Orthorhombic ScAuOSe from first principles

This crystal was derived from YAuOSe (Cmme) by replacing Y by Sc.

The geometry is from r2SCAN (our DFT code, 500 eV cutoff) under symmetry constraints. Single-point runs followed with r2SCAN+SOC (our DFT code). Values from the hybrid HSE06 (our DFT code) and PBEsol (our DFT code) follow a separate relaxation.

Computing times, on virtual CPUs of a shared AMD EPYC server
Method | k-points | One run
r2SCAN (our DFT code) | 10×10×4 | 66 s on 1 CPU
PBEsol (our DFT code) | 10×10×4 | 49 s on 1 CPU
rMS-RPBEl (VASP) | 10×10×4 | not given
r2SCAN+SOC (our DFT code) | 10×10×4 | 1.7 min on 2 CPUs
HSE03 (VASP) | 5×5×2 | not given
HSE06 (our DFT code) | 10×10×4 | 52 s on 8 CPUs
One run is the wall time to compute the 8-atom cell from scratch, at fixed geometry with those k-points, plus any analysis of its bands, orbitals and charges, which differs between methods.

A machine-learned potential finds that this structure, once disturbed, distorts and gains at least 11 meV per atom.

The crystal is orthorhombic (Cmme). Its primitive cell in POSCAR format:
ScAuOSe
1.0
2.6803 -2.6894 0
2.6803 2.6894 0
0 0 9.5157
O Se Sc Au
2 2 2 2
Direct
0.75 0.75 0.5
0.25 0.25 0.5
0.25 0.75 0.7708
0.75 0.25 0.2292
0.25 0.75 0.3992
0.75 0.25 0.6008
0.5 0 0
0 0.5 0

Sc has 4 O at 2.13 Å.

Band gap (eV): r2SCAN gives 0.30, HSE06 gives 0.65, PBEsol gives 0.02, r2SCAN+SOC gives 0.19
Formation energy (eV/atom): r2SCAN gives −1.910, HSE06 gives −1.840, PBEsol gives −1.759
Volume per atom (Å³): r2SCAN gives 17.15, HSE06 gives 17.12, PBEsol gives 16.69
Bulk modulus (GPa): PBEsol gives 102
Harmonic-mean electron mass (m_e): r2SCAN gives 0.622, HSE06 gives 0.741
Harmonic-mean hole mass (m_e): r2SCAN gives 0.26, HSE06 gives 0.20
Shear modulus (GPa): PBEsol gives 32

In r2SCAN the gap is indirect; the valence edge is mainly Au d and Se p; the conduction edge is mainly Sc d and Au s. The machine-learned potential MACE-MPA-0 disagrees on the bulk modulus, giving 69 GPa.

At 0 K, r2SCAN finds a vibration that is very soft or unstable.